Relaxed structures from a DFT study of As on Se's site in ZnSe (F-43m)

They can include metastable forms and reference structures, such as a clean host or a free molecule. Learned potentials proposed many of the starting structures, and made any amorphous part.

A periodic cell (AsSe26Zn27, charge -1), relaxed in r2SCAN:
54
Lattice="-8.4998 0 8.4998 0 8.4998 8.4998 -8.4998 8.4998 0" pbc="T T T"
Zn -5.662 2.842 2.833
Zn -8.505 5.688 2.839
Zn -11.315 8.499 2.837
Se -4.245 4.253 4.251
Se -7.072 7.082 4.25
Se -9.919 9.923 4.255
Zn -8.503 8.498 5.65
Zn -8.501 2.84 5.689
Zn -11.331 5.665 5.666
Zn -5.681 5.675 5.664
Zn -14.158 8.498 5.679
Zn -11.331 11.33 5.665
Se -7.065 4.25 7.082
Se -9.91 7.075 7.085
Se -4.244 7.082 7.079
Se -12.74 9.922 7.077
Se -7.081 9.915 7.077
Se -9.915 12.753 7.081
Zn -11.308 2.841 8.497
Zn -8.499 5.648 8.498
Zn -14.158 5.688 8.491
Zn -11.346 8.497 8.493
Zn -5.662 8.504 8.496
Zn -14.214 11.282 8.549
Zn -8.499 11.341 8.496
Zn -11.33 14.176 8.513
Zn -16.936 8.563 8.559
Se -9.914 4.25 9.933
Se -12.746 7.081 9.923
Se -7.08 7.075 9.917
As -15.58 9.935 9.915
Se -9.919 9.914 9.914
Se -4.241 9.914 9.917
Se -12.744 12.751 9.902
Se -7.08 12.754 9.915
Se -9.916 15.582 9.909
Zn -11.332 5.676 11.317
Zn -8.501 8.504 11.334
Zn -14.225 8.56 11.269
Zn -16.945 11.281 11.28
Zn -11.354 11.34 11.336
Zn -14.163 14.148 11.333
Se -12.75 9.9 12.746
Se -9.912 12.74 12.749
Se -12.748 15.575 12.747
Se -9.916 7.081 12.753
Se -7.079 9.914 12.754
Se -15.594 12.75 12.751
Zn -14.16 11.34 14.142
Zn -11.331 8.527 14.164
Zn -16.982 14.175 14.167
Se -9.91 9.899 15.586
Se -12.748 12.739 15.584
Se -15.587 15.582 15.581

A periodic cell (AsSe26Zn27, charge +1), relaxed in r2SCAN:
54
Lattice="-8.4998 0 8.4998 0 8.4998 8.4998 -8.4998 8.4998 0" pbc="T T T"
Zn -6.047 8.887 2.88
Zn -3.303 6.141 3.042
Zn -8.253 11.09 3.371
Se -4.231 4.246 4.164
Se -7.154 7.158 4.239
Se -9.927 9.769 4.422
Zn -5.629 5.751 5.542
Zn -2.914 8.471 5.556
Zn -2.819 2.866 5.666
Zn -11.296 5.643 5.748
Zn -0.025 5.658 5.668
Zn -8.509 8.384 5.878
Zn -5.55 11.342 5.875
Se -7.021 4.291 6.873
Se -4.254 7.083 7.049
Se -12.752 9.938 7.051
Se -9.917 12.75 7.083
Se -7.062 9.89 7.166
Se -9.917 6.959 7.293
Zn -5.661 2.94 8.386
Zn -0.121 8.472 8.385
Zn -8.311 5.528 8.506
Zn -2.85 5.672 8.477
Zn -5.636 8.471 8.548
Zn -11.361 8.555 8.518
Zn -2.697 11.157 8.504
Zn -8.51 11.341 8.513
Zn -5.714 14.197 8.514
As -15.9 10.213 9.553
Se -9.206 3.531 9.806
Se -13.043 7.372 9.899
Se -9.936 9.937 9.928
Se -12.753 12.757 9.883
Se -7.109 12.768 9.92
Se -9.941 15.571 9.886
Se -7.048 7.029 9.96
Se -4.196 9.878 9.954
Zn -8.496 8.514 11.277
Zn -5.685 11.328 11.264
Zn -11.361 11.367 11.331
Zn -8.53 14.194 11.331
Zn -14.1 14.152 11.362
Zn -11.314 16.943 11.363
Se -9.916 7.064 12.679
Se -7.061 9.893 12.694
Se -12.824 9.98 12.741
Se -9.938 12.768 12.739
Se -12.709 15.543 12.818
Se -15.433 12.76 12.922
Zn -5.662 8.507 14.144
Zn -8.491 11.325 14.069
Se -9.954 9.853 15.379
Se -15.604 15.592 15.549
Se -12.628 12.752 15.782

A periodic cell (AsSe26Zn27, charge +1, net moment 2 μB), relaxed in r2SCAN with forces of up to 0.12 eV/Å left:
54
Lattice="-8.4998 0 8.4998 0 8.4998 8.4998 -8.4998 8.4998 0" pbc="T T T"
Zn -0.016 2.831 2.839
Zn -8.489 5.676 2.83
Zn -2.836 5.675 2.837
Se -4.251 4.246 4.245
Se -7.071 7.085 4.245
Se -9.92 9.898 4.257
Zn -2.832 2.861 5.664
Zn -11.329 5.669 5.666
Zn -5.66 5.674 5.662
Zn -8.489 8.496 5.673
Zn -2.832 8.482 5.665
Zn -5.659 11.333 5.677
Se -7.085 4.242 7.082
Se -9.914 7.076 7.083
Se -4.251 7.073 7.09
Se -12.739 9.898 7.076
Se -7.079 9.911 7.084
Se -9.907 12.745 7.089
Zn -8.513 0.076 8.474
Zn -5.662 2.831 8.477
Zn -14.165 5.676 8.506
Zn -8.497 5.675 8.501
Zn -2.827 5.675 8.49
Zn -11.325 8.496 8.509
Zn -5.668 8.507 8.503
Zn -8.489 11.33 8.507
Zn -2.842 11.338 8.498
Se -9.913 4.24 9.912
Se -12.753 7.086 9.925
Se -7.08 7.077 9.916
As -15.57 9.892 9.927
Se -9.912 9.911 9.917
Se -4.248 9.912 9.915
Se -12.751 12.734 9.921
Se -7.08 12.749 9.916
Se -9.902 15.592 9.911
Zn -5.667 5.675 11.33
Zn -8.493 8.506 11.327
Zn -2.84 8.499 11.324
Zn -14.154 8.566 11.348
Zn -11.32 11.333 11.337
Zn -5.671 11.332 11.325
Se -9.907 7.073 12.745
Se -7.081 9.912 12.748
Se -15.574 12.734 12.747
Se -9.911 12.755 12.744
Se -12.746 15.572 12.748
Se -12.721 9.916 12.774
Zn -8.505 5.674 14.167
Zn -5.67 8.499 14.154
Zn -8.499 11.339 14.154
Se -9.94 9.921 15.556
Se -12.751 12.754 15.585
Se -15.584 15.589 15.591

A periodic cell (AsSe26Zn27, net moment 1 μB), relaxed in r2SCAN with forces of up to 0.13 eV/Å left:
54
Lattice="-8.4998 0 8.4998 0 8.4998 8.4998 -8.4998 8.4998 0" pbc="T T T"
Zn -2.822 0.002 2.825
Zn -8.503 5.677 2.835
Se -9.894 9.918 4.23
Se -4.245 4.239 4.25
Se -7.076 7.07 4.255
Zn -5.671 0.002 5.672
Zn -8.508 2.832 5.676
Zn -2.832 2.84 5.664
Zn -11.33 5.667 5.666
Zn -5.664 5.676 5.664
Zn -8.491 8.501 5.658
Se -7.083 4.254 7.077
Se -9.916 7.089 7.08
Se -4.244 7.076 7.08
Se -12.766 9.918 7.101
Se -7.079 9.913 7.081
Se -9.916 12.738 7.081
Zn -11.319 2.831 8.49
Zn -5.719 2.862 8.549
Zn -14.16 5.676 8.495
Zn -8.502 5.674 8.495
Zn -2.83 5.676 8.497
Zn -16.957 8.539 8.531
Zn -11.339 8.502 8.506
Zn -5.662 8.504 8.496
Zn -8.495 11.334 8.502
Se -9.916 4.251 9.914
Se -12.743 7.072 9.922
Se -7.079 7.08 9.916
As -15.58 9.884 9.916
Se -9.916 9.913 9.918
Se -4.244 9.913 9.914
Se -7.081 12.748 9.916
Se -12.743 12.753 9.92
Se -9.919 15.572 9.909
Zn -8.44 2.862 11.283
Zn -11.332 5.676 11.331
Zn -5.659 5.676 11.337
Zn -14.204 8.536 11.298
Zn -8.5 8.503 11.334
Zn -11.342 11.331 11.342
Zn -5.667 11.334 11.328
Se -12.747 9.897 12.749
Se -9.917 7.076 12.752
Se -7.082 9.913 12.751
Se -9.915 12.744 12.75
Se -15.574 12.754 12.757
Se -12.741 15.588 12.754
Zn -8.499 5.676 14.165
Zn -11.331 8.52 14.165
Zn -14.152 11.331 14.156
Se -9.914 9.896 15.582
Se -12.744 12.743 15.582
Se -15.585 15.569 15.575

A periodic cell (AsSe63Zn64, charge -1), relaxed in r2SCAN:
128
Lattice="-11.333 0 11.333 0 11.333 11.333 -11.333 11.333 0" pbc="T T T"
Zn -5.658 2.835 2.834
Zn -8.5 5.677 2.834
Zn -11.334 8.524 2.834
Zn -14.142 11.332 2.834
Se -4.248 4.253 4.256
Se -7.079 7.085 4.255
Se -9.906 9.905 4.257
Se -12.76 12.759 4.261
Zn -11.334 11.332 5.642
Zn -8.499 2.835 5.675
Zn -11.336 5.669 5.672
Zn -5.668 5.669 5.665
Zn -14.165 8.5 5.665
Zn -8.509 8.505 5.663
Zn -16.996 11.33 5.669
Zn -14.164 14.161 5.664
Se -7.077 4.253 7.086
Se -9.914 7.081 7.082
Se -4.25 7.082 7.083
Se -12.746 9.914 7.084
Se -7.078 9.91 7.079
Se -15.582 12.748 7.083
Se -9.918 12.746 7.083
Se -12.755 15.586 7.081
Zn -11.33 2.831 8.527
Zn -14.163 5.662 8.502
Zn -8.508 5.666 8.501
Zn -2.832 5.669 8.501
Zn -17.001 8.5 8.501
Zn -11.336 8.495 8.498
Zn -5.668 8.504 8.5
Zn -19.832 11.333 8.523
Zn -14.17 11.33 8.496
Zn -8.499 11.334 8.49
Zn -17.001 14.161 8.501
Zn -11.334 14.168 8.491
Se -9.9 4.256 9.907
Se -12.745 7.076 9.921
Se -7.077 7.079 9.91
Se -15.582 9.914 9.919
Se -9.915 9.912 9.915
Se -4.246 9.91 9.912
Se -12.751 12.748 9.915
Se -7.082 12.746 9.916
Se -18.405 12.759 9.906
Se -15.585 15.586 9.911
Se -9.917 15.582 9.916
Se -12.754 18.418 9.913
Zn -14.14 2.831 11.336
Zn -11.331 5.638 11.335
Zn -16.994 5.669 11.33
Zn -19.832 8.524 11.332
Zn -14.168 8.495 11.33
Zn -8.499 8.491 11.332
Zn -17.023 11.333 11.332
Zn -11.336 11.331 11.33
Zn -5.657 11.334 11.332
Zn -14.175 14.168 11.332
Zn -8.497 14.17 11.33
Zn -17.001 17 11.34
Zn -11.334 17.01 11.332
Zn -14.163 19.838 11.341
Zn -22.608 11.391 11.39
Zn -19.888 14.11 11.388
Se -7.081 9.912 12.749
Se -15.582 12.746 12.747
Se -18.405 15.59 12.735
Se -12.751 15.582 12.749
Se -15.581 18.414 12.747
Se -9.917 18.414 12.75
Se -12.757 21.238 12.739
Se -12.76 4.257 12.765
Se -15.584 7.081 12.753
Se -9.916 7.079 12.75
Se -18.407 9.904 12.76
Se -12.751 9.912 12.751
Se -9.916 12.747 12.75
Se -4.25 12.746 12.753
As -21.25 12.75 12.75
Se -7.082 15.582 12.751
Zn -19.891 11.389 14.106
Zn -22.612 14.112 14.112
Zn -14.165 5.667 14.159
Zn -17.003 8.505 14.158
Zn -11.334 8.491 14.167
Zn -14.175 11.334 14.167
Zn -8.497 11.331 14.169
Zn -17.026 14.165 14.164
Zn -11.336 14.17 14.169
Zn -19.835 16.972 14.164
Zn -14.172 17.003 14.169
Zn -16.998 19.828 14.169
Se -12.756 7.079 15.589
Se -15.587 9.91 15.588
Se -9.917 9.912 15.585
Se -18.409 12.734 15.59
Se -12.751 12.746 15.585
Se -7.081 12.748 15.585
Se -21.263 15.59 15.595
Se -15.584 15.574 15.579
Se -9.915 15.582 15.585
Se -18.419 18.41 15.58
Se -12.747 18.411 15.581
Se -15.583 21.247 15.581
Zn -14.166 8.504 16.999
Zn -17.003 11.344 16.996
Zn -11.334 11.334 17.009
Zn -19.835 14.164 16.972
Zn -14.17 14.169 17.004
Zn -22.659 17 16.998
Zn -17.002 16.996 16.997
Zn -19.83 19.828 17.001
Se -12.754 9.91 18.421
Se -15.582 12.744 18.417
Se -9.913 12.746 18.416
Se -18.42 15.575 18.415
Se -12.745 15.574 18.419
Se -21.251 18.415 18.418
Se -15.582 18.41 18.417
Se -18.418 21.247 18.416
Zn -14.164 11.344 19.836
Zn -16.996 14.169 19.829
Zn -19.83 17.003 19.827
Zn -22.658 19.838 19.836
Se -12.757 12.733 21.243
Se -21.259 21.237 21.241
Se -15.581 15.574 21.254
Se -18.418 18.411 21.252

A periodic cell (AsSe63Zn64, charge +1), relaxed in r2SCAN:
128
Lattice="-11.333 0 11.333 0 11.333 11.333 -11.333 11.333 0" pbc="T T T"
Zn -8.528 8.521 0.009
Zn -8.588 11.421 2.929
Zn -2.93 5.765 2.974
Zn -11.196 14.026 3.255
Se -4.212 4.167 4.232
Se -7.068 7.078 4.214
Se -9.963 9.924 4.248
Se -12.782 12.644 4.371
Zn -5.64 5.658 5.623
Zn -8.485 8.507 5.626
Zn -14.159 8.476 5.697
Zn -16.993 11.312 5.684
Zn -11.335 11.261 5.786
Zn -14.161 14.136 5.75
Zn -8.433 14.166 5.783
Zn -11.302 16.994 5.75
Se -7.044 4.235 7.027
Se -9.909 7.101 7.034
Se -4.229 7.062 7.045
Se -7.075 9.907 7.05
Se -15.592 12.719 7.128
Se -9.895 12.724 7.123
Se -12.733 15.563 7.115
Se -12.759 9.853 7.169
Zn -8.443 5.707 8.397
Zn -8.504 0.008 8.505
Zn -5.675 2.841 8.511
Zn -14.14 5.641 8.511
Zn -11.301 8.441 8.545
Zn -16.991 8.492 8.531
Zn -5.654 8.488 8.458
Zn -0.005 8.509 8.512
Zn -8.47 11.302 8.517
Zn -11.314 14.145 8.536
Zn -5.609 14.134 8.544
Zn -14.165 16.999 8.502
Zn -8.479 17.004 8.55
Zn -14.173 11.31 8.552
Se -9.858 4.277 9.765
Se -7.059 7.074 9.877
Se -9.889 9.883 9.927
Se -4.242 9.891 9.877
Se -12.739 12.729 9.937
Se -7.053 12.719 9.927
Se -18.441 12.772 9.928
Se -15.573 15.575 9.913
Se -9.899 15.568 9.936
Se -12.744 18.405 9.913
Se -12.712 7.002 9.973
Se -15.593 9.896 9.975
Zn -8.546 2.906 11.303
Zn -11.223 5.572 11.305
Zn -5.651 5.676 11.315
Zn -14.121 8.484 11.335
Zn -8.461 8.469 11.325
Zn -2.843 8.484 11.315
Zn -11.303 11.316 11.334
Zn -5.638 11.293 11.324
Zn -17.021 11.364 11.344
Zn -8.485 14.134 11.333
Zn -14.158 14.166 11.335
Zn -11.332 16.991 11.334
Zn -5.651 16.953 11.336
As -21.48 12.977 12.593
Se -12.329 3.822 12.682
Se -9.88 7.038 12.74
Se -15.571 7.07 12.745
Se -7.053 9.882 12.748
Se -4.209 12.709 12.739
Se -18.406 15.597 12.723
Se -15.579 18.409 12.744
Se -9.921 18.411 12.75
Se -12.766 21.236 12.723
Se -12.729 9.901 12.755
Se -18.508 10.007 12.763
Se -9.895 12.725 12.756
Se -15.58 12.753 12.751
Se -12.745 15.577 12.752
Se -7.072 15.559 12.753
Zn -17.033 8.535 14.148
Zn -11.278 8.493 14.126
Zn -5.66 14.111 14.124
Zn -16.993 14.195 14.143
Zn -11.362 19.825 14.142
Zn -14.155 11.336 14.153
Zn -8.47 11.303 14.158
Zn -11.323 14.157 14.152
Zn -19.782 17 14.168
Zn -14.166 16.998 14.162
Zn -8.502 16.989 14.152
Zn -16.981 19.812 14.182
Zn -14.168 22.615 14.169
Se -15.579 9.9 15.549
Se -12.67 7.045 15.568
Se -9.889 9.887 15.577
Se -12.739 12.74 15.571
Se -7.056 12.721 15.576
Se -18.426 12.793 15.583
Se -15.584 15.585 15.581
Se -9.908 15.571 15.57
Se -18.393 18.403 15.613
Se -12.754 18.414 15.579
Se -15.573 21.222 15.613
Se -21.149 15.612 15.703
Zn -14.156 8.478 16.96
Zn -17.005 11.321 16.961
Zn -11.318 11.32 16.966
Zn -14.163 14.162 16.975
Zn -8.486 14.152 16.966
Zn -16.978 16.991 17.03
Zn -11.328 16.997 16.974
Zn -19.812 19.826 17.019
Se -12.735 9.878 18.364
Se -15.6 12.74 18.368
Se -9.897 12.729 18.379
Se -12.748 15.581 18.387
Se -18.408 21.24 18.447
Se -18.358 15.588 18.5
Se -21.222 18.422 18.461
Se -15.57 18.4 18.459
Zn -14.204 11.28 19.734
Zn -11.321 14.155 19.768
Se -12.774 12.691 21.103
Se -15.506 15.544 21.303
Se -18.398 18.421 21.306
Se -21.269 21.273 21.26
Zn -11.402 11.374 22.634
Zn -14.076 14.055 22.636

A periodic cell (AsSe63Zn64, net moment 1 μB), relaxed in r2SCAN:
128
Lattice="-11.333 0 11.333 0 11.333 11.333 -11.333 11.333 0" pbc="T T T"
Zn -8.501 5.67 2.832
Zn -11.333 8.509 2.833
Zn -5.664 8.496 2.836
Se -4.247 4.241 4.248
Se -12.713 12.753 4.215
Se -7.079 7.074 4.254
Se -9.905 9.895 4.261
Zn -11.336 5.666 5.668
Zn -5.665 5.663 5.667
Zn -0.002 5.675 5.672
Zn -14.164 8.499 5.665
Zn -8.496 8.494 5.671
Zn -2.834 8.501 5.667
Zn -11.321 11.329 5.655
Zn -5.66 11.332 5.673
Zn -14.151 14.163 5.651
Se -7.085 4.242 7.086
Se -9.919 7.079 7.084
Se -4.25 7.076 7.084
Se -12.749 9.919 7.08
Se -7.08 9.909 7.084
Se -15.583 12.746 7.084
Se -9.915 12.747 7.083
Se -12.747 15.574 7.082
Zn -5.683 2.83 8.515
Zn -14.167 5.667 8.499
Zn -8.499 5.675 8.495
Zn -2.835 5.663 8.498
Zn -17.002 8.5 8.502
Zn -11.332 8.504 8.498
Zn -5.666 8.501 8.499
Zn -0.004 8.494 8.495
Zn -14.162 11.333 8.505
Zn -8.496 11.334 8.496
Zn -2.839 11.332 8.493
Zn -11.326 14.166 8.501
Se -9.926 4.263 9.901
Se -12.754 7.089 9.912
Se -7.082 7.08 9.916
Se -15.587 9.919 9.918
Se -9.915 9.916 9.915
Se -4.25 9.908 9.914
Se -12.747 12.749 9.919
Se -7.081 12.747 9.915
Se -15.586 15.574 9.919
Se -9.914 15.582 9.919
Se -12.754 18.406 9.913
Se -18.451 12.753 9.953
Zn -16.998 5.666 11.331
Zn -11.338 5.676 11.328
Zn -5.664 5.674 11.332
Zn -19.833 8.509 11.333
Zn -14.169 8.504 11.334
Zn -8.5 8.503 11.333
Zn -2.836 8.496 11.33
Zn -17.013 11.328 11.346
Zn -11.332 11.333 11.335
Zn -5.663 11.334 11.329
Zn -14.165 14.166 11.34
Zn -8.498 14.167 11.331
Zn -11.332 17.003 11.334
Zn -8.56 2.877 11.387
Zn -22.63 11.366 11.357
Se -12.76 4.26 12.741
Se -15.582 7.079 12.748
Se -7.081 9.916 12.749
Se -4.248 12.746 12.75
Se -7.085 15.583 12.748
Se -9.916 18.413 12.75
Se -12.754 21.233 12.737
Se -9.915 7.083 12.751
Se -18.41 9.899 12.763
Se -12.751 9.916 12.752
As -21.249 12.703 12.75
Se -15.584 12.747 12.751
Se -9.916 12.749 12.75
Se -18.404 15.592 12.76
Se -12.748 15.582 12.752
Se -15.583 18.412 12.753
Zn -11.271 2.878 14.113
Zn -19.868 11.363 14.141
Zn -14.169 5.674 14.167
Zn -8.494 5.677 14.172
Zn -11.333 8.503 14.167
Zn -5.664 8.505 14.166
Zn -14.171 11.334 14.17
Zn -8.501 11.333 14.165
Zn -17.006 14.158 14.18
Zn -11.335 14.167 14.168
Zn -5.668 14.166 14.16
Zn -14.167 16.999 14.169
Zn -14.152 22.662 14.153
Se -12.75 7.08 15.584
Se -15.583 9.908 15.586
Se -9.917 9.916 15.585
Se -18.403 12.73 15.598
Se -12.751 12.747 15.585
Se -7.085 12.749 15.581
Se -21.238 15.597 15.601
Se -15.582 15.58 15.585
Se -9.918 15.582 15.582
Se -18.41 18.423 15.589
Se -12.748 18.413 15.582
Se -15.577 21.253 15.583
Zn -8.501 8.505 17.002
Zn -11.337 11.334 17.004
Zn -5.671 11.333 16.995
Zn -19.818 14.158 16.995
Zn -14.169 14.166 17.003
Zn -8.507 14.166 16.998
Zn -16.998 17 17.001
Se -12.752 9.908 18.416
Se -15.582 12.746 18.417
Se -9.916 12.746 18.418
Se -18.413 15.581 18.419
Se -12.751 15.581 18.416
Se -21.246 18.412 18.416
Se -15.582 18.417 18.417
Se -18.415 21.253 18.421
Zn -16.996 14.166 19.831
Zn -11.346 14.158 19.839
Zn -19.83 16.999 19.833
Zn -19.845 22.662 19.845
Se -12.762 12.73 21.236
Se -15.582 15.58 21.249
Se -21.26 21.228 21.238
Se -18.417 18.412 21.251
Zn -14.158 14.158 22.654

A periodic cell (AsSe26Zn27, charge +1), relaxed in HSE06:
54
Lattice="-8.4998 0 8.4998 0 8.4998 8.4998 -8.4998 8.4998 0" pbc="T T T"
Zn -5.712 5.698 0.015
Zn -6.041 8.882 2.876
Zn -3.296 6.136 3.028
Zn -8.269 11.107 3.398
Se -4.218 4.25 4.154
Se -7.15 7.162 4.232
Se -9.934 9.769 4.432
Zn -5.636 5.742 5.538
Zn -2.827 2.868 5.67
Zn -11.298 5.643 5.748
Zn -0.027 5.663 5.673
Zn -8.512 8.379 5.881
Zn -5.544 11.347 5.881
Se -7.027 4.289 6.878
Se -4.255 7.081 7.038
Se -12.754 9.935 7.054
Se -9.919 12.75 7.081
Se -7.062 9.891 7.163
Se -9.921 6.956 7.301
Zn -5.661 2.94 8.385
Zn -0.119 8.475 8.383
Zn -8.309 5.533 8.508
Zn -2.851 5.677 8.473
Zn -5.634 8.467 8.542
Zn -11.364 8.551 8.52
Zn -2.699 11.154 8.506
Zn -8.51 11.342 8.512
As -15.915 10.227 9.574
Se -9.175 3.504 9.794
Se -13.043 7.37 9.908
Se -9.937 9.934 9.926
Se -12.756 12.759 9.881
Se -7.104 12.768 9.919
Se -9.94 15.576 9.885
Se -7.047 7.028 9.958
Se -4.197 9.878 9.953
Zn -8.495 8.512 11.274
Zn -5.681 11.33 11.265
Zn -11.363 11.368 11.326
Zn -8.53 14.195 11.325
Zn -14.102 14.153 11.365
Zn -11.316 16.945 11.366
Se -9.917 7.05 12.666
Se -7.058 9.891 12.691
Se -12.829 9.977 12.737
Se -9.94 12.769 12.734
Se -12.709 15.543 12.817
Se -15.434 12.767 12.932
Zn -11.407 8.472 14.048
Zn -5.663 8.506 14.145
Zn -8.491 11.326 14.061
Se -9.955 9.857 15.38
Se -15.601 15.591 15.552
Se -12.623 12.754 15.794

A periodic cell (AsSe26Zn27, charge -1), relaxed in HSE06:
54
Lattice="-8.4998 0 8.4998 0 8.4998 8.4998 -8.4998 8.4998 0" pbc="T T T"
Zn -5.662 2.842 2.833
Zn -8.505 5.688 2.839
Zn -11.315 8.499 2.837
Se -4.245 4.253 4.251
Se -7.072 7.082 4.25
Se -9.919 9.923 4.255
Zn -8.503 8.498 5.65
Zn -8.501 2.84 5.689
Zn -11.331 5.665 5.666
Zn -5.681 5.675 5.664
Zn -14.158 8.498 5.679
Zn -11.331 11.33 5.665
Se -7.065 4.25 7.082
Se -9.91 7.075 7.085
Se -4.244 7.082 7.079
Se -12.74 9.922 7.077
Se -7.081 9.915 7.077
Se -9.915 12.753 7.081
Zn -11.308 2.841 8.497
Zn -8.499 5.648 8.498
Zn -14.158 5.688 8.491
Zn -11.346 8.497 8.493
Zn -5.662 8.504 8.496
Zn -14.214 11.282 8.549
Zn -8.499 11.341 8.496
Zn -11.33 14.176 8.513
Zn -16.936 8.563 8.559
Se -9.914 4.25 9.933
Se -12.746 7.081 9.923
Se -7.08 7.075 9.917
As -15.58 9.935 9.915
Se -9.919 9.914 9.914
Se -4.241 9.914 9.917
Se -12.744 12.751 9.902
Se -7.08 12.754 9.915
Se -9.916 15.582 9.909
Zn -11.332 5.676 11.317
Zn -8.501 8.504 11.334
Zn -14.225 8.56 11.269
Zn -16.945 11.281 11.28
Zn -11.354 11.34 11.336
Zn -14.163 14.148 11.333
Se -12.75 9.9 12.746
Se -9.912 12.74 12.749
Se -12.748 15.575 12.747
Se -9.916 7.081 12.753
Se -7.079 9.914 12.754
Se -15.594 12.75 12.751
Zn -14.16 11.34 14.142
Zn -11.331 8.527 14.164
Zn -16.982 14.175 14.167
Se -9.91 9.899 15.586
Se -12.748 12.739 15.584
Se -15.587 15.582 15.581

A periodic cell (AsSe26Zn27, net moment 1 μB), relaxed in HSE06:
54
Lattice="-8.4998 0 8.4998 0 8.4998 8.4998 -8.4998 8.4998 0" pbc="T T T"
Zn -2.816 0.003 2.814
Zn -8.501 5.665 2.836
Zn -2.831 5.666 2.837
Zn -5.686 8.508 2.822
Se -4.247 4.231 4.247
Se -9.874 9.925 4.214
Se -7.074 7.058 4.259
Zn -5.678 0.003 5.678
Zn -2.831 2.838 5.665
Zn -11.329 5.672 5.668
Zn -5.657 5.665 5.664
Zn -0.007 5.665 5.664
Zn -8.48 8.501 5.654
Se -7.104 4.268 7.072
Se -9.926 7.112 7.073
Se -4.249 7.071 7.084
Se -12.783 9.927 7.121
Se -7.077 9.911 7.082
Se -9.912 12.729 7.084
Zn -5.714 2.926 8.544
Zn -14.157 5.667 8.495
Zn -8.509 5.701 8.486
Zn -2.831 5.665 8.491
Zn -16.976 8.508 8.508
Zn -11.346 8.503 8.517
Zn -5.661 8.502 8.496
Zn -8.491 11.328 8.505
Se -9.918 4.264 9.894
Se -12.741 7.062 9.926
Se -7.079 7.084 9.917
As -15.579 9.85 9.915
Se -9.915 9.911 9.919
Se -4.244 9.914 9.913
Se -7.079 12.747 9.915
Se -12.737 12.765 9.943
Se -9.919 15.558 9.908
Zn -8.446 2.924 11.294
Zn -5.649 5.704 11.346
Zn -8.499 8.503 11.335
Zn -11.337 11.322 11.348
Zn -5.67 11.331 11.326
Se -9.912 7.071 12.746
Se -12.74 9.894 12.757
Se -7.082 9.912 12.752
Se -9.92 12.744 12.752
Se -15.55 12.767 12.763
Se -12.729 15.61 12.763
Zn -11.332 8.498 14.163
Zn -14.146 11.322 14.162
Zn -8.513 11.327 14.168
Se -9.92 9.895 15.572
Se -12.741 12.743 15.579
Se -15.584 15.555 15.57
Zn -11.323 11.324 16.983

A periodic cell (AsSe26Zn27, charge +1, net moment 2 μB), relaxed in HSE06:
54
Lattice="-8.4998 0 8.4998 0 8.4998 8.4998 -8.4998 8.4998 0" pbc="T T T"
Zn -5.673 5.687 0.019
Zn -8.477 5.687 2.823
Zn -2.833 5.669 2.847
Zn -0.094 2.915 2.908
Se -4.247 4.236 4.247
Se -7.058 7.085 4.254
Se -9.912 9.878 4.252
Zn -2.83 2.865 5.666
Zn -11.33 5.67 5.666
Zn -5.648 5.668 5.664
Zn -0.012 5.67 5.669
Zn -8.474 8.484 5.688
Zn -2.829 8.464 5.668
Zn -5.653 11.329 5.694
Se -7.103 4.241 7.071
Se -9.912 7.077 7.088
Se -4.25 7.068 7.093
Se -12.745 9.879 7.082
Se -7.079 9.911 7.088
Se -9.907 12.737 7.089
Zn -5.598 2.913 8.395
Zn -8.493 5.681 8.502
Zn -2.825 5.67 8.484
Zn -11.311 8.486 8.524
Zn -5.668 8.504 8.502
Zn -8.486 11.331 8.51
Zn -2.865 11.338 8.488
Se -9.92 4.237 9.894
Se -12.748 7.09 9.94
Se -7.081 7.077 9.915
As -15.558 9.837 9.937
Se -9.909 9.911 9.918
Se -4.249 9.912 9.914
Se -12.752 12.725 9.93
Se -7.078 12.754 9.918
Se -9.9 15.6 9.902
Zn -5.673 5.677 11.323
Zn -8.493 8.503 11.328
Zn -2.856 8.49 11.315
Zn -11.305 11.328 11.342
Zn -5.671 11.332 11.324
Zn -14.094 8.533 11.414
Se -9.904 7.069 12.745
Se -7.082 9.913 12.746
Se -15.564 12.727 12.749
Se -9.906 12.776 12.729
Se -12.752 15.568 12.741
Se -12.704 9.928 12.793
Zn -5.68 8.489 14.138
Zn -8.509 11.339 14.128
Se -9.954 9.943 15.54
Se -12.764 12.776 15.592
Se -15.591 15.596 15.591
Zn -8.577 8.547 16.907

A periodic cell (AsSe26Zn27, charge +1), relaxed in DD-RSH-CAM:
54
Lattice="-8.4998 0 8.4998 0 8.4998 8.4998 -8.4998 8.4998 0" pbc="T T T"
Zn -5.712 5.699 0.015
Zn -6.046 8.886 2.864
Zn -3.285 6.125 2.999
Zn -8.267 11.106 3.42
Se -4.209 4.247 4.142
Se -7.145 7.169 4.229
Se -9.942 9.762 4.441
Zn -5.63 5.74 5.529
Zn -2.829 2.869 5.67
Zn -0.028 5.665 5.673
Zn -11.298 5.642 5.75
Zn -8.516 8.368 5.889
Zn -5.534 11.351 5.889
Se -7.029 4.295 6.871
Se -4.257 7.083 7.036
Se -12.752 9.933 7.053
Se -9.918 12.75 7.08
Se -7.062 9.891 7.157
Se -9.925 6.947 7.315
Zn -5.654 2.948 8.378
Zn -0.129 8.467 8.376
Zn -8.312 5.527 8.517
Zn -2.852 5.676 8.471
Zn -11.365 8.55 8.521
Zn -5.635 8.467 8.544
Zn -2.693 11.156 8.514
Zn -8.509 11.34 8.511
As -15.935 10.246 9.573
Se -9.171 3.502 9.812
Se -13.055 7.382 9.904
Se -9.938 9.934 9.926
Se -12.754 12.761 9.884
Se -7.105 12.77 9.918
Se -9.941 15.574 9.889
Se -7.05 7.028 9.959
Se -4.197 9.882 9.954
Zn -8.495 8.513 11.273
Zn -5.682 11.329 11.264
Zn -11.363 11.365 11.328
Zn -8.527 14.194 11.328
Zn -14.102 14.154 11.367
Zn -11.318 16.944 11.367
Se -9.914 7.041 12.654
Se -7.056 9.89 12.69
Se -12.835 9.974 12.734
Se -9.941 12.771 12.734
Se -12.708 15.542 12.82
Se -15.425 12.775 12.942
Zn -11.406 8.466 14.039
Zn -5.662 8.505 14.145
Zn -8.49 11.325 14.06
Se -9.961 9.86 15.373
Se -15.599 15.59 15.551
Se -12.614 12.759 15.808
